Relaxed structures: WRu3Ge4

In WRu3Ge4, a fraction x of the W atoms was replaced by Mo. Every composition used one cell of 16 atoms with 2 of these sites, and the atoms and the lattice relaxed.

WRu3Ge4 (R3), relaxed in r2SCAN (VASP):
{"group": "R3", "cell": {"a": 6.924, "c": 8.441}, "sites": [["Ge", "3a", 0, 0, 0.0829], ["Ge", "9b", 0.1052, 0.7077, 0.3057], ["Ru", "9b", 0.0066, 0.2602, 0.8734], ["W", "3a", 0, 0, 0.3798]]}

MoWRu6Ge8 (R3), relaxed in PBEsol (Quantum ESPRESSO):
{"group": "R3", "cell": {"a": 6.877, "c": 16.798}, "sites": [["Ge", "3a", 0, 0, 0.043], ["Ge", "3a", 0, 0, 0.5413], ["Ge", "9b", 0.0355, 0.2651, 0.3179], ["Ge", "9b", 0.0451, 0.2719, 0.8209], ["Mo", "3a", 0, 0, 0.1909], ["Ru", "9b", 0, 0.7441, 0.4349], ["Ru", "9b", 0.0867, 0.6862, 0.6043], ["W", "3a", 0, 0, 0.6911]]}
